Relaxed structures from a DFT study of P on Se's site in CdSe (P63mc)

They can include metastable forms and reference structures, such as a clean host or a free molecule. Learned potentials proposed many of the starting structures, and made any amorphous part.

A periodic cell (Cd48PSe47, charge +3), relaxed in r2SCAN+rVV10:
96
Lattice="0 0 14.0861 12.9489 7.476 0 0 14.9521 0" pbc="T T T"
Cd 6.538 6.157 0.011
Cd 10.795 13.697 0.047
Cd 10.821 21.074 0.241
P 10.801 10.125 1.86
Se 8.533 10.182 2.378
Se 4.309 2.515 2.599
Se 2.211 6.19 2.586
Se 6.524 6.172 2.642
Se 0.129 9.889 2.604
Se 4.48 9.92 2.593
Se 2.116 13.632 2.619
Se 6.407 13.74 2.616
Se 8.672 17.401 2.577
Se 10.76 13.757 2.677
Se 10.848 20.957 2.841
Cd 2.317 8.695 3.478
Cd 4.303 12.385 3.474
Cd 6.506 16.234 3.458
Cd 10.859 16.289 3.512
Cd 4.346 4.98 3.55
Cd 6.551 8.605 3.573
Cd 8.559 12.602 3.558
Cd 8.592 19.804 3.591
Cd 0.02 5.472 3.717
Cd 11.012 8.444 3.715
Cd 0.095 12.269 3.67
Cd 2.659 15.872 3.748
Se 2.183 8.705 6.113
Se 4.34 12.445 6.104
Se 6.504 16.2 6.102
Se 10.831 16.227 6.141
Se 0.041 4.935 6.239
Se 4.323 4.975 6.162
Se 6.522 8.718 6.175
Se 8.657 12.451 6.162
Se 8.649 19.895 6.209
Se 10.851 8.682 6.297
Se 0.061 12.426 6.268
Se 2.18 16.184 6.262
Cd 6.488 6.206 6.998
Cd 4.319 9.965 6.985
Cd 8.643 9.985 7.049
Cd 6.479 13.717 6.967
Cd 10.809 13.744 6.968
Cd 4.397 17.45 7.04
Cd 2.212 6.255 7.059
Cd 0.046 9.918 7.087
Cd 2.232 13.66 7.087
Cd 8.649 17.4 7.066
Cd 10.812 21.074 7.087
Cd 0.048 2.475 7.198
Se 6.503 6.164 9.632
Se 4.343 9.979 9.618
Se 6.441 13.75 9.605
Se 10.812 13.752 9.6
Se 2.232 6.259 9.681
Se 0.028 9.95 9.713
Se 8.584 10.03 9.719
Se 2.197 13.64 9.707
Se 8.675 17.431 9.697
Se 4.359 17.464 9.667
Se 10.816 21.148 9.744
Se 0.086 2.53 9.902
Cd 10.772 8.74 10.017
Cd 6.431 8.634 10.431
Cd 8.626 12.599 10.429
Cd 0.021 5.171 10.524
Cd 2.218 8.751 10.545
Cd 2.329 16.094 10.543
Cd 6.506 16.208 10.547
Cd 4.351 4.978 10.578
Cd 0.041 12.423 10.574
Cd 4.383 12.43 10.563
Cd 10.82 16.199 10.591
Cd 8.628 19.904 10.567
Se 6.356 8.594 13.079
Se 8.635 12.622 13.078
Cd 0.009 2.507 13.16
Se 4.341 4.999 13.209
Se 0.013 5.074 13.178
Se 2.126 8.762 13.183
Se 4.373 12.439 13.199
Se 2.189 16.105 13.201
Se 6.455 16.247 13.182
Se 10.789 16.176 13.222
Se 8.717 19.976 13.206
Se 12.918 19.974 13.213
Cd 8.256 10.17 13.718
Cd 4.289 2.515 14.028
Cd 2.212 6.287 14.02
Se 10.714 8.845 13.993
Cd 4.297 9.947 14.035
Cd 8.636 17.465 14.02
Cd 2.187 13.595 14.051
Cd 6.474 13.779 14.073
Cd 12.912 17.476 14.051

A periodic cell (Cd24PSe23, charge +4, net moment 1 μB), relaxed in HSE06:
48
Lattice="8.6326 0 -7.0431 -4.3163 7.476 -7.0431 4.3163 7.476 7.0431" pbc="T T T"
P 5.448 8.065 -12.224
Cd 1.639 8.544 -10.382
Se 4.266 5.01 -7.888
Se 2.059 8.749 -7.878
Se 6.38 8.686 -7.838
Cd 4.234 9.983 -7.06
Cd 6.405 6.171 -7.005
Cd 2.156 6.283 -6.986
Cd 8.54 9.919 -6.954
Cd 0.013 10.033 -6.908
Se -2.275 6.097 -4.672
Se 4.348 2.672 -4.486
Se 6.398 6.319 -4.388
Se 2.224 6.422 -4.378
Se 4.333 10.034 -4.439
Se 6.543 13.794 -4.42
Se 8.541 9.981 -4.346
Se 0.197 10.147 -4.327
Cd 10.671 8.688 -3.615
Cd 4.417 12.48 -3.601
Cd 0.187 5.175 -3.511
Cd 4.29 5.094 -3.433
Cd 6.384 8.785 -3.411
Cd 2.288 8.853 -3.356
Cd 8.526 12.404 -3.421
Cd 8.571 5.569 -3.297
Cd -1.755 9.024 -3.217
Se 10.682 8.677 -0.964
Cd -0.11 2.545 -0.911
Se -0.032 5.093 -0.912
Se -0.167 12.368 -0.887
Se 4.48 12.373 -0.95
Se 4.258 4.957 -0.832
Se 8.586 5.003 -0.807
Se 6.415 8.669 -0.759
Se 2.117 8.784 -0.759
Cd 2.172 13.234 -0.422
Se 2.004 1.076 -0.165
Cd 8.59 9.99 -0.11
Cd 2.16 6.276 -0.039
Cd 10.747 6.261 0.018
Cd 6.403 6.168 0.099
Cd 4.289 9.961 0.092
Se 2.133 6.215 2.591
Se 6.511 6.296 2.759
Cd 6.467 8.853 2.803
Se 4.219 10.116 2.808
Cd 4.291 5.152 3.566

A periodic cell (Cd24PSe23, charge +3), relaxed in HSE06:
48
Lattice="8.6326 0 -7.0431 -4.3163 7.476 -7.0431 4.3163 7.476 7.0431" pbc="T T T"
P 5.27 8.071 -12.239
Cd 1.664 8.513 -10.356
Se 4.266 5.031 -7.9
Se 6.442 8.711 -7.935
Se 2.09 8.781 -7.855
Cd 4.32 9.965 -7.076
Cd 6.408 6.228 -7.035
Cd 2.152 6.303 -6.984
Cd 8.562 9.931 -6.984
Cd 0.015 10.025 -6.829
Se -2.327 6.069 -4.661
Se 4.373 2.65 -4.477
Se 6.404 6.292 -4.396
Se 2.208 6.384 -4.364
Se 4.347 10.012 -4.444
Se 8.54 9.953 -4.362
Se 6.473 13.735 -4.379
Se 0.218 10.151 -4.261
Cd 10.707 8.72 -3.622
Cd 4.346 12.447 -3.555
Cd 0.028 5.332 -3.505
Cd 8.533 12.392 -3.453
Cd 4.286 5.075 -3.424
Cd 2.299 8.821 -3.37
Cd 6.393 8.759 -3.415
Cd -1.947 9.08 -3.414
Cd 8.59 5.586 -3.284
Se 10.706 8.705 -0.966
Cd -0.038 2.524 -0.919
Se -0.032 5.087 -0.894
Se -0.174 12.394 -0.879
Se 4.443 12.4 -0.913
Se 4.276 4.949 -0.819
Se 8.609 5.016 -0.794
Se 6.429 8.685 -0.757
Se 2.153 8.784 -0.757
Cd 2.14 13.299 -0.332
Se 2.053 1.125 -0.127
Cd 8.607 10.013 -0.108
Cd 2.164 6.27 -0.048
Cd 6.412 6.175 0.092
Cd 10.771 6.305 0.06
Cd 4.304 9.981 0.121
Se 2.145 6.238 2.592
Se 6.494 6.322 2.751
Se 4.236 10.179 2.832
Cd 6.462 8.882 2.857
Cd 4.296 5.151 3.577

A periodic cell (Cd24PSe23, charge +2, net moment 1 μB), relaxed in HSE06:
48
Lattice="8.6326 0 -7.0431 -4.3163 7.476 -7.0431 4.3163 7.476 7.0431" pbc="T T T"
Cd 4.299 5.037 -10.567
Cd 1.721 8.452 -10.413
Se 4.283 4.967 -7.941
Se 2.221 8.722 -7.919
Se 6.491 8.746 -7.879
Cd 2.145 6.215 -7.066
Cd 6.422 6.235 -7.108
Cd -2.196 6.277 -7.059
Cd 4.303 2.502 -7.041
Cd 0.046 9.927 -7.023
Cd 4.366 9.945 -6.955
P 9.489 3.18 -4.624
Se 6.434 13.661 -4.47
Se 4.287 2.526 -4.399
Se 2.177 6.22 -4.434
Se 6.348 6.307 -4.448
Se -2.265 6.389 -4.424
Se 0.212 9.822 -4.403
Se 8.638 9.996 -4.379
Se 4.343 9.984 -4.335
Cd -0.074 5.116 -3.726
Cd 4.265 4.994 -3.467
Cd 6.496 8.772 -3.453
Cd 0.136 12.23 -3.459
Cd 4.244 12.476 -3.52
Cd 2.114 1.324 -3.449
Cd 2.302 8.62 -3.399
Cd -2.032 8.84 -3.443
Cd 8.158 5.029 -3.223
Cd 10.842 9.341 -3.249
Se -0.144 5.013 -1.086
Se -0.003 12.426 -0.864
Se 4.273 12.495 -0.877
Se 2.153 1.306 -0.829
Se 4.319 4.946 -0.839
Se 2.181 8.633 -0.768
Se 6.484 8.715 -0.838
Se 8.549 4.995 -0.714
Se 10.86 8.772 -0.741
Cd 2.041 6.086 -0.218
Cd 10.802 6.214 -0.083
Cd 4.32 9.991 -0.064
Cd 0.045 2.66 0.028
Cd 0.04 9.939 0.014
Cd 6.37 6.278 0.123
Se 1.974 5.118 2.38
Se 4.348 10.041 2.588
Se 6.384 6.297 2.737

A periodic cell (Cd24PSe23, charge +1), relaxed in HSE06:
48
Lattice="8.6326 0 -7.0431 -4.3163 7.476 -7.0431 4.3163 7.476 7.0431" pbc="T T T"
Cd 4.316 5.045 -10.585
Cd 1.861 8.544 -10.447
Se 4.307 4.964 -7.954
Se 2.253 8.732 -7.92
Se 6.491 8.728 -7.924
Cd 2.16 6.214 -7.094
Cd 6.46 6.227 -7.085
Cd 0.054 9.917 -7.018
Cd 4.402 9.961 -6.944
P 9.323 3.204 -4.514
Se 2.151 6.23 -4.459
Se 6.457 13.702 -4.477
Se 4.337 2.543 -4.423
Se 6.34 6.336 -4.427
Se -2.249 6.4 -4.444
Se 0.239 9.813 -4.405
Se 8.664 10.002 -4.401
Se 4.356 10.002 -4.312
Cd -0.086 5.116 -3.7
Cd 0.001 12.257 -3.562
Cd 2.165 1.337 -3.472
Cd 4.248 5.023 -3.498
Cd 6.525 8.783 -3.455
Cd -2.083 8.912 -3.538
Cd 4.242 12.517 -3.55
Cd 2.322 8.614 -3.374
Cd 10.862 9.278 -3.273
Cd 7.937 4.769 -3.154
Se -0.112 4.995 -1.068
Se 2.175 1.298 -0.864
Se 4.324 4.934 -0.868
Se 0.002 12.401 -0.912
Se 4.279 12.499 -0.896
Se 6.49 8.729 -0.833
Se 10.911 8.761 -0.753
Se 8.515 5.011 -0.657
Se 2.196 8.571 -0.746
Cd 10.807 6.19 -0.117
Cd 4.306 9.997 -0.077
Cd 2.062 6.012 -0.046
Cd 0.041 9.911 -0.028
Cd 8.661 9.963 -0.029
Cd 2.106 13.75 -0.043
Cd 0.105 2.657 0.124
Cd 6.339 6.289 0.142
Se 1.86 5.242 2.509
Se 4.37 10.044 2.581
Se 6.351 6.302 2.753

A periodic cell (Cd24PSe23, net moment 1 μB), relaxed in HSE06:
48
Lattice="8.6326 0 -7.0431 -4.3163 7.476 -7.0431 4.3163 7.476 7.0431" pbc="T T T"
Cd 4.337 4.993 -10.562
Cd 6.343 8.711 -10.559
Cd 2.221 8.772 -10.499
Se 4.311 4.983 -7.912
Se 2.161 8.748 -7.873
Se 6.463 8.716 -7.902
Cd 2.159 6.229 -7.039
Cd 6.475 6.226 -7.026
Cd -2.17 6.251 -7.041
Cd 4.335 9.99 -7.005
Cd 8.618 9.974 -7.043
Cd 8.608 2.489 -6.929
Se 4.379 2.51 -4.387
P 8.675 2.53 -4.416
Se -2.138 6.224 -4.394
Se 2.153 6.247 -4.391
Se 6.463 6.27 -4.377
Se -0.07 9.962 -4.376
Se 4.295 10.012 -4.36
Se 8.633 9.98 -4.393
Se 6.512 13.773 -4.388
Cd 2.186 1.26 -3.515
Cd 8.554 4.897 -3.519
Cd 0.009 4.971 -3.514
Cd 4.316 5.013 -3.515
Cd 2.122 8.741 -3.512
Cd 6.468 8.757 -3.506
Cd 4.331 12.512 -3.513
Se 2.133 1.262 -0.881
Se -0.019 4.965 -0.877
Se 4.294 4.99 -0.864
Se 8.62 4.997 -0.857
Se 2.142 8.717 -0.864
Se 6.467 8.729 -0.858
Se 10.798 8.733 -0.888
Se -0.01 12.469 -0.873
Se 4.309 12.476 -0.87
Cd 4.281 2.497 0.016
Cd 2.121 6.22 0.014
Cd 6.455 6.229 0.004
Cd 10.782 6.247 -0.005
Cd 4.302 9.975 -0.006
Cd 8.638 9.962 -0.002
Se 4.332 9.953 2.642
Se 2.107 6.197 2.667
Se 6.468 6.244 2.655
Cd 4.3 4.989 3.52
Cd 2.158 8.708 3.512

A periodic cell (Cd24PSe23, charge -1), relaxed in HSE06:
48
Lattice="8.6326 0 -7.0431 -4.3163 7.476 -7.0431 4.3163 7.476 7.0431" pbc="T T T"
Cd 4.318 5.022 -10.564
Cd 6.347 8.819 -10.596
Se 4.312 4.988 -7.908
Se 2.132 8.731 -7.921
Se 6.465 8.715 -7.914
Cd 4.3 9.972 -7.053
Cd 4.32 2.489 -7.023
Cd 2.148 6.246 -7.046
Cd 6.481 6.233 -7.011
Cd -2.186 6.259 -7.025
Cd -0.033 9.948 -7.02
Cd 8.603 9.973 -7.031
Cd 8.618 2.512 -6.856
Se 4.333 2.474 -4.381
P 8.651 2.514 -4.386
Se 2.17 6.235 -4.395
Se 6.496 6.239 -4.367
Se -2.152 6.266 -4.382
Se -0.004 9.959 -4.374
Se 4.316 9.977 -4.391
Se 8.632 9.991 -4.382
Se 6.458 13.738 -4.363
Cd 6.637 1.341 -3.557
Cd 2.166 1.257 -3.517
Cd 8.639 4.844 -3.543
Cd -0.004 5.006 -3.524
Cd 4.334 4.973 -3.533
Cd 2.159 8.73 -3.513
Cd 6.473 8.73 -3.509
Cd 10.79 8.732 -3.502
Cd 4.31 12.47 -3.513
Se 2.114 1.264 -0.88
Se -0.017 4.969 -0.886
Se 4.29 4.976 -0.872
Se 8.623 5 -0.865
Se 2.138 8.719 -0.862
Se 6.461 8.724 -0.858
Se 10.802 8.74 -0.867
Se -0.021 12.47 -0.869
Se 4.294 12.47 -0.862
Cd 2.124 6.216 0.022
Cd 6.452 6.215 0.007
Cd 10.768 6.253 0.033
Cd 4.296 9.972 0.009
Se 4.317 9.981 2.649
Se 6.457 6.233 2.657
Se 2.131 6.252 2.664
Cd 4.284 4.986 3.516

A periodic cell (Cd24PSe23, net moment 1 μB), relaxed in HSE06:
48
Lattice="8.6326 0 -7.0431 -4.3163 7.476 -7.0431 4.3163 7.476 7.0431" pbc="T T T"
Cd 6.308 8.684 -10.529
Cd 2.27 8.733 -10.45
Se 4.31 4.982 -7.905
Se 6.434 8.735 -7.884
Se 2.147 8.738 -7.83
Cd 4.343 2.483 -7.036
Cd 2.162 6.218 -7.011
Cd 6.468 6.235 -7.015
Cd -2.175 6.272 -7.044
Cd 4.308 10.014 -6.974
Cd 8.612 9.979 -7.04
Cd 8.643 2.506 -6.927
Se 4.425 2.497 -4.379
P 8.629 2.539 -4.416
Se -2.169 6.219 -4.397
Se 2.15 6.243 -4.37
Se 6.445 6.284 -4.371
Se -0.126 9.973 -4.359
Se 8.616 9.969 -4.39
Se 6.488 13.751 -4.388
Se 4.258 10.018 -4.335
Cd 2.203 1.285 -3.548
Cd 8.541 4.9 -3.544
Cd -0.009 4.981 -3.518
Cd 4.315 4.997 -3.502
Cd 2.069 8.744 -3.508
Cd 6.437 8.77 -3.492
Cd 4.308 12.526 -3.5
Cd 8.624 12.451 -3.509
Se 2.139 1.271 -0.904
Se -0.029 4.984 -0.878
Se 4.295 4.989 -0.853
Se 8.619 5.006 -0.868
Se 2.131 8.722 -0.861
Se 10.82 8.742 -0.882
Se -0.009 12.473 -0.868
Se 4.304 12.49 -0.858
Se 6.473 8.744 -0.846
Cd 4.268 2.498 0.036
Cd 2.119 6.22 0.015
Cd 6.458 6.236 -0.001
Cd 10.779 6.254 -0.009
Cd 4.293 9.985 -0.016
Se 4.328 9.966 2.631
Se 2.096 6.216 2.663
Se 6.451 6.255 2.651
Cd 4.282 5.013 3.528
Cd 2.16 8.72 3.51

A periodic cell (Cd24PSe23, charge +5), relaxed in HSE06:
48
Lattice="8.6326 0 -7.0431 -4.3163 7.476 -7.0431 4.3163 7.476 7.0431" pbc="T T T"
Cd 4.313 5.237 -10.469
Se 6.453 8.761 -8.086
Se 2.115 8.685 -7.958
Se 4.278 5.048 -7.883
Cd 4.259 9.99 -7.247
Cd 2.089 6.196 -7.071
Cd 6.269 6.419 -6.929
Cd 8.373 10.052 -6.857
P -2.409 8.877 -4.771
Se 4.373 10.109 -4.585
Se 4.152 2.602 -4.464
Se 2.089 6.331 -4.413
Se -2.101 6.598 -4.406
Se -0.299 9.771 -4.402
Se 6.471 13.774 -4.445
Se 6.315 6.404 -4.344
Se 8.599 10.19 -4.291
Cd 0.183 4.815 -3.555
Cd 4.306 12.538 -3.587
Cd 4.231 5.054 -3.499
Cd 2.606 8.715 -3.467
Cd 10.572 8.663 -3.546
Cd 6.452 8.918 -3.464
Cd 5.904 1.075 -3.425
Cd 8.49 5.52 -3.365
Cd -0.221 7.725 -2.454
Se 4.25 5.002 -0.887
Se 8.578 5.031 -0.864
Se -0.13 5.202 -0.933
Se 1.912 8.723 -0.925
Se 10.606 8.713 -0.912
Se -0.086 12.455 -0.858
Se 4.27 12.473 -0.946
Se 6.324 8.717 -0.824
Cd -0.255 2.626 -0.637
Cd 4.176 10.012 -0.086
Cd 8.483 10.032 -0.095
Cd 2.105 13.546 -0.087
Se 1.996 1.356 -0.037
Cd 4.456 2.593 -0.049
Cd 2.156 6.23 -0.003
Cd 6.404 6.206 0.012
Cd 10.751 6.25 -0.016
Se 2.075 6.201 2.598
Se 4.092 9.945 2.592
Se 6.328 6.1 2.663
Cd 6.323 8.658 2.766
Cd 4.124 4.933 3.589

A periodic cell (Cd24PSe23, charge +5), relaxed in DD-RSH-CAM:
48
Lattice="8.6326 0 -7.0431 -4.3163 7.476 -7.0431 4.3163 7.476 7.0431" pbc="T T T"
Cd 4.317 5.241 -10.47
Se 6.449 8.763 -8.102
Se 2.117 8.685 -7.958
Se 4.278 5.049 -7.882
Cd 4.263 9.987 -7.25
Cd 2.089 6.197 -7.065
Cd 6.268 6.423 -6.93
Cd 8.37 10.052 -6.858
P -2.402 8.875 -4.77
Se 4.381 10.112 -4.592
Se 4.153 2.604 -4.462
Se 2.078 6.34 -4.404
Se -2.095 6.606 -4.403
Se -0.3 9.762 -4.398
Se 6.475 13.775 -4.445
Se 6.316 6.406 -4.342
Se 8.601 10.195 -4.289
Cd 0.174 4.811 -3.565
Cd 4.308 12.537 -3.588
Cd 4.228 5.058 -3.501
Cd 2.606 8.728 -3.473
Cd 10.57 8.661 -3.544
Cd 6.453 8.921 -3.46
Cd 5.92 1.084 -3.429
Cd 8.489 5.501 -3.369
Cd -0.221 7.723 -2.451
Se 4.248 5 -0.888
Se 8.578 5.027 -0.864
Se -0.132 5.208 -0.94
Se 1.906 8.727 -0.93
Se 10.607 8.712 -0.908
Se -0.083 12.455 -0.858
Se 4.272 12.473 -0.945
Se 6.319 8.716 -0.816
Cd -0.254 2.629 -0.64
Cd 4.168 10.011 -0.086
Cd 8.484 10.032 -0.095
Cd 2.106 13.549 -0.085
Se 1.995 1.358 -0.029
Cd 4.456 2.59 -0.044
Cd 2.155 6.233 -0.003
Cd 6.404 6.202 0.013
Cd 10.751 6.248 -0.016
Se 2.074 6.196 2.598
Se 4.088 9.937 2.594
Se 6.326 6.095 2.667
Cd 6.323 8.655 2.764
Cd 4.123 4.924 3.589

A periodic cell (Cd24PSe23, charge +4, net moment 1 μB), relaxed in DD-RSH-CAM:
48
Lattice="8.6326 0 -7.0431 -4.3163 7.476 -7.0431 4.3163 7.476 7.0431" pbc="T T T"
P 5.44 8.063 -12.238
Cd 1.65 8.552 -10.386
Se 4.267 5.012 -7.889
Se 2.059 8.751 -7.879
Se 6.376 8.682 -7.836
Cd 4.233 9.981 -7.058
Cd 6.406 6.171 -7.002
Cd 2.158 6.285 -6.985
Cd 8.536 9.918 -6.952
Cd 0.01 10.03 -6.909
Se -2.278 6.108 -4.677
Se 4.351 2.676 -4.488
Se 6.399 6.32 -4.386
Se 2.223 6.423 -4.377
Se 4.334 10.032 -4.439
Se 6.551 13.798 -4.421
Se 8.54 9.979 -4.343
Se 0.197 10.146 -4.328
Cd 10.672 8.687 -3.616
Cd 4.422 12.478 -3.602
Cd 0.179 5.184 -3.512
Cd 4.29 5.096 -3.434
Cd 6.382 8.785 -3.406
Cd 2.289 8.854 -3.355
Cd 8.529 12.405 -3.421
Cd 8.569 5.556 -3.3
Cd -1.753 9.022 -3.214
Se 10.684 8.676 -0.964
Se 4.485 12.373 -0.951
Cd -0.109 2.545 -0.925
Se -0.032 5.094 -0.911
Se -0.168 12.367 -0.886
Se 4.258 4.955 -0.832
Se 8.585 4.999 -0.807
Se 2.115 8.787 -0.756
Se 6.414 8.666 -0.75
Cd 2.174 13.236 -0.426
Se 1.999 1.072 -0.168
Cd 8.591 9.991 -0.11
Cd 2.16 6.277 -0.04
Cd 10.746 6.259 0.018
Cd 6.402 6.163 0.103
Cd 4.288 9.964 0.097
Se 2.13 6.21 2.59
Se 6.515 6.297 2.768
Cd 6.468 8.855 2.8
Se 4.218 10.121 2.815
Cd 4.291 5.15 3.566

A periodic cell (Cd24PSe23, charge +3), relaxed in DD-RSH-CAM:
48
Lattice="8.6326 0 -7.0431 -4.3163 7.476 -7.0431 4.3163 7.476 7.0431" pbc="T T T"
P 5.255 8.066 -12.254
Cd 1.676 8.52 -10.361
Se 4.266 5.032 -7.901
Se 6.439 8.707 -7.939
Se 2.092 8.783 -7.857
Cd 4.32 9.964 -7.075
Cd 6.409 6.227 -7.033
Cd 2.153 6.304 -6.984
Cd 8.558 9.93 -6.984
Cd 0.014 10.023 -6.83
Se -2.331 6.082 -4.664
Se 4.377 2.653 -4.478
Se 6.404 6.292 -4.394
Se 2.207 6.384 -4.362
Se 4.347 10.01 -4.445
Se 8.539 9.951 -4.36
Se 6.476 13.736 -4.377
Se 0.22 10.15 -4.261
Cd 10.708 8.719 -3.624
Cd 4.348 12.444 -3.555
Cd 0.022 5.337 -3.503
Cd 8.535 12.393 -3.455
Cd 4.286 5.076 -3.425
Cd 2.299 8.82 -3.368
Cd 6.391 8.759 -3.41
Cd -1.948 9.081 -3.418
Cd 8.589 5.574 -3.287
Se 10.706 8.704 -0.967
Cd -0.036 2.523 -0.931
Se -0.033 5.086 -0.891
Se -0.176 12.393 -0.879
Se 4.446 12.4 -0.914
Se 4.275 4.947 -0.82
Se 8.611 5.013 -0.793
Se 2.152 8.787 -0.754
Se 6.428 8.683 -0.747
Cd 2.141 13.303 -0.335
Se 2.05 1.123 -0.126
Cd 8.609 10.014 -0.109
Cd 2.164 6.27 -0.048
Cd 6.412 6.17 0.096
Cd 10.772 6.306 0.062
Cd 4.303 9.984 0.126
Se 2.144 6.234 2.59
Se 6.497 6.324 2.758
Se 4.236 10.184 2.839
Cd 6.465 8.885 2.859
Cd 4.296 5.15 3.576

A periodic cell (Cd24PSe23, charge +2, net moment 1 μB), relaxed in DD-RSH-CAM:
48
Lattice="8.6326 0 -7.0431 -4.3163 7.476 -7.0431 4.3163 7.476 7.0431" pbc="T T T"
Cd 4.295 5.035 -10.568
Cd 1.731 8.456 -10.419
Se 4.282 4.965 -7.942
Se 2.225 8.725 -7.922
Se 6.491 8.748 -7.871
Cd 2.146 6.217 -7.066
Cd 6.42 6.235 -7.109
Cd -2.197 6.277 -7.062
Cd 4.301 2.501 -7.04
Cd 0.049 9.927 -7.023
Cd 4.365 9.946 -6.951
P 9.497 3.181 -4.626
Se 6.344 6.31 -4.45
Se 6.433 13.66 -4.471
Se 4.29 2.527 -4.398
Se 2.177 6.221 -4.435
Se -2.269 6.387 -4.427
Se 0.214 9.822 -4.402
Se 8.639 9.993 -4.379
Se 4.343 9.984 -4.332
Cd -0.075 5.116 -3.731
Cd 4.264 4.994 -3.467
Cd 6.496 8.773 -3.454
Cd 0.132 12.232 -3.46
Cd 4.242 12.476 -3.521
Cd 2.113 1.327 -3.45
Cd 2.304 8.619 -3.396
Cd -2.021 8.83 -3.434
Cd 10.843 9.328 -3.252
Cd 8.157 5.039 -3.218
Se -0.146 5.015 -1.092
Se -0.004 12.426 -0.864
Se 4.274 12.497 -0.878
Se 2.154 1.307 -0.829
Se 4.319 4.947 -0.838
Se 2.182 8.632 -0.763
Se 6.484 8.713 -0.839
Se 8.549 4.996 -0.708
Se 10.856 8.766 -0.741
Cd 2.04 6.086 -0.216
Cd 10.803 6.212 -0.081
Cd 4.321 9.992 -0.066
Cd 0.04 2.66 0.015
Cd 0.042 9.94 0.015
Cd 6.37 6.278 0.126
Se 1.967 5.119 2.385
Se 4.346 10.04 2.585
Se 6.382 6.299 2.74

A periodic cell (Cd24PSe23, charge +1), relaxed in DD-RSH-CAM:
48
Lattice="8.6326 0 -7.0431 -4.3163 7.476 -7.0431 4.3163 7.476 7.0431" pbc="T T T"
Cd 4.313 5.044 -10.586
Cd 1.878 8.552 -10.455
Se 4.307 4.963 -7.955
Se 2.256 8.734 -7.924
Se 6.491 8.728 -7.921
Cd 2.161 6.217 -7.096
Cd 6.46 6.227 -7.086
Cd 0.056 9.917 -7.018
Cd 4.401 9.961 -6.942
P 9.322 3.203 -4.511
Se 2.149 6.231 -4.461
Se 6.455 13.704 -4.478
Se 4.341 2.543 -4.421
Se 6.336 6.339 -4.429
Se -2.254 6.399 -4.447
Se 0.245 9.814 -4.404
Se 8.667 10 -4.401
Se 4.357 10.002 -4.309
Cd -0.086 5.117 -3.704
Cd -0.005 12.259 -3.562
Cd 4.241 12.518 -3.551
Cd 2.164 1.34 -3.475
Cd 4.244 5.024 -3.499
Cd 6.527 8.784 -3.456
Cd -2.074 8.906 -3.533
Cd 2.324 8.613 -3.371
Cd 10.863 9.258 -3.279
Cd 7.932 4.777 -3.146
Se -0.112 4.995 -1.073
Se 2.177 1.298 -0.866
Se 4.324 4.934 -0.868
Se 0.003 12.4 -0.912
Se 4.28 12.501 -0.897
Se 6.49 8.729 -0.833
Se 10.91 8.758 -0.753
Se 2.197 8.569 -0.741
Se 8.516 5.014 -0.648
Cd 10.809 6.189 -0.116
Cd 4.307 9.998 -0.078
Cd 2.061 6.011 -0.042
Cd 0.043 9.911 -0.027
Cd 8.661 9.962 -0.027
Cd 2.105 13.75 -0.046
Cd 0.105 2.656 0.114
Cd 6.338 6.29 0.145
Se 1.847 5.24 2.516
Se 4.367 10.043 2.579
Se 6.347 6.304 2.757

A periodic cell (Cd24PSe23, net moment 1 μB), relaxed in DD-RSH-CAM:
48
Lattice="8.6326 0 -7.0431 -4.3163 7.476 -7.0431 4.3163 7.476 7.0431" pbc="T T T"
Cd 4.336 4.99 -10.561
Cd 6.353 8.697 -10.552
Cd 2.21 8.765 -10.488
Se 4.311 4.984 -7.912
Se 2.163 8.749 -7.866
Se 6.464 8.716 -7.898
Cd 8.612 2.491 -6.953
Cd 2.158 6.229 -7.038
Cd 6.475 6.225 -7.027
Cd -2.17 6.25 -7.043
Cd 4.336 9.991 -7.002
Cd 8.62 9.975 -7.043
Se 4.382 2.512 -4.388
P 8.683 2.535 -4.425
Se -2.139 6.216 -4.397
Se 2.151 6.248 -4.391
Se 6.457 6.273 -4.378
Se -0.075 9.96 -4.374
Se 4.293 10.013 -4.358
Se 8.633 9.978 -4.392
Se 6.514 13.774 -4.388
Cd 2.189 1.26 -3.52
Cd 8.546 4.913 -3.51
Cd 0.01 4.969 -3.517
Cd 4.313 5.013 -3.513
Cd 2.119 8.743 -3.513
Cd 6.466 8.759 -3.506
Cd 4.332 12.514 -3.514
Se 2.138 1.26 -0.885
Se -0.017 4.97 -0.881
Se 4.295 4.99 -0.864
Se 8.62 4.998 -0.852
Se 2.143 8.717 -0.865
Se 6.467 8.73 -0.858
Se 10.796 8.732 -0.889
Se -0.009 12.469 -0.873
Se 4.31 12.476 -0.871
Cd 4.281 2.498 0.018
Cd 2.123 6.221 0.015
Cd 6.455 6.231 0.007
Cd 10.783 6.248 -0.005
Cd 4.302 9.976 -0.005
Cd 8.638 9.963 -0.003
Se 4.332 9.95 2.642
Se 2.104 6.194 2.668
Se 6.466 6.242 2.657
Cd 4.298 4.988 3.52
Cd 2.158 8.706 3.51

A periodic cell (Cd24PSe23, charge -1), relaxed in DD-RSH-CAM:
48
Lattice="8.6326 0 -7.0431 -4.3163 7.476 -7.0431 4.3163 7.476 7.0431" pbc="T T T"
Cd 4.322 5.024 -10.566
Cd 6.352 8.813 -10.593
Se 4.308 4.983 -7.908
Se 2.129 8.727 -7.91
Se 6.464 8.714 -7.905
Cd 4.299 9.97 -7.052
Cd 4.32 2.485 -7.024
Cd 2.148 6.242 -7.047
Cd 6.478 6.229 -7.014
Cd -2.186 6.257 -7.027
Cd -0.034 9.95 -7.022
Cd 8.604 9.972 -7.034
Cd 8.617 2.506 -6.864
Se 4.325 2.481 -4.381
P 8.641 2.512 -4.377
Se 2.173 6.236 -4.394
Se 6.492 6.247 -4.367
Se -2.145 6.26 -4.384
Se 0.003 9.963 -4.374
Se 4.319 9.981 -4.387
Se 8.634 9.997 -4.383
Se 6.46 13.73 -4.365
Cd 6.619 1.336 -3.554
Cd 2.165 1.258 -3.517
Cd 8.639 4.852 -3.542
Cd 0 5.004 -3.522
Cd 4.337 4.975 -3.53
Cd 2.162 8.73 -3.514
Cd 6.479 8.733 -3.512
Cd 10.793 8.738 -3.506
Cd 4.312 12.475 -3.514
Se 2.119 1.26 -0.883
Se -0.02 4.971 -0.886
Se 4.289 4.978 -0.869
Se 8.621 5 -0.857
Se 2.14 8.72 -0.863
Se 6.46 8.725 -0.86
Se 10.795 8.736 -0.873
Se -0.024 12.469 -0.866
Se 4.292 12.467 -0.862
Cd 2.122 6.216 0.018
Cd 6.454 6.218 0.004
Cd 10.767 6.253 0.032
Cd 4.297 9.971 0.006
Se 4.318 9.984 2.647
Se 6.458 6.235 2.655
Se 2.139 6.257 2.662
Cd 4.288 4.986 3.518
